Relaxed structures: K4BeP2

In K4BeP2, every Be atom was replaced by Zn or Cd. Each began in the structure of K4BeP2, and the atoms and the lattice relaxed within its symmetry.

K4BeP2 (R-3m), relaxed in PBEsol (Quantum ESPRESSO):
{"group": "R-3m", "cell": {"a": 5.489, "c": 24.926}, "sites": [["Be", "3a", 0, 0, 0], ["K", "6c", 0, 0, 0.2087], ["K", "6c", 0, 0, 0.377], ["P", "6c", 0, 0, 0.0797]]}

K4BeP2 (R-3m), relaxed in PBEsol+D3(BJ) (GPAW):
{"group": "R-3m", "cell": {"a": 5.388, "c": 24.593}, "sites": [["Be", "3a", 0, 0, 0], ["K", "6c", 0, 0, 0.2089], ["K", "6c", 0, 0, 0.3762], ["P", "6c", 0, 0, 0.0805]]}

K4ZnP2 (R-3m), relaxed in PBEsol (Quantum ESPRESSO):
{"group": "R-3m", "cell": {"a": 5.552, "c": 25.829}, "sites": [["K", "6c", 0, 0, 0.2085], ["K", "6c", 0, 0, 0.385], ["P", "6c", 0, 0, 0.0849], ["Zn", "3a", 0, 0, 0]]}

K4ZnP2 (R-3m), relaxed in PBEsol+D3(BJ) (GPAW):
{"group": "R-3m", "cell": {"a": 5.453, "c": 25.502}, "sites": [["K", "6c", 0, 0, 0.2088], ["K", "6c", 0, 0, 0.3845], ["P", "6c", 0, 0, 0.0857], ["Zn", "3a", 0, 0, 0]]}

K4CdP2 (R-3m), relaxed in PBEsol (Quantum ESPRESSO):
{"group": "R-3m", "cell": {"a": 5.608, "c": 26.787}, "sites": [["Cd", "3a", 0, 0, 0], ["K", "6c", 0, 0, 0.2079], ["K", "6c", 0, 0, 0.3929], ["P", "6c", 0, 0, 0.089]]}
